Relaxed structures: CdO

In CdO, every O atom was replaced by S or Se. Each began in the structure of CdO, and the atoms and the lattice relaxed within its symmetry.

CdS (Fm-3m), relaxed in PBE+D3 (CP2K):
{"group": "Fm-3m", "cell": {"a": 5.461}, "sites": [["Cd", "4a", 0, 0, 0], ["S", "4b", 0, 0, 0.5]]}

CdSe (Fm-3m), relaxed in PBE+D3 (CP2K):
{"group": "Fm-3m", "cell": {"a": 5.69}, "sites": [["Cd", "4a", 0, 0, 0], ["Se", "4b", 0, 0, 0.5]]}
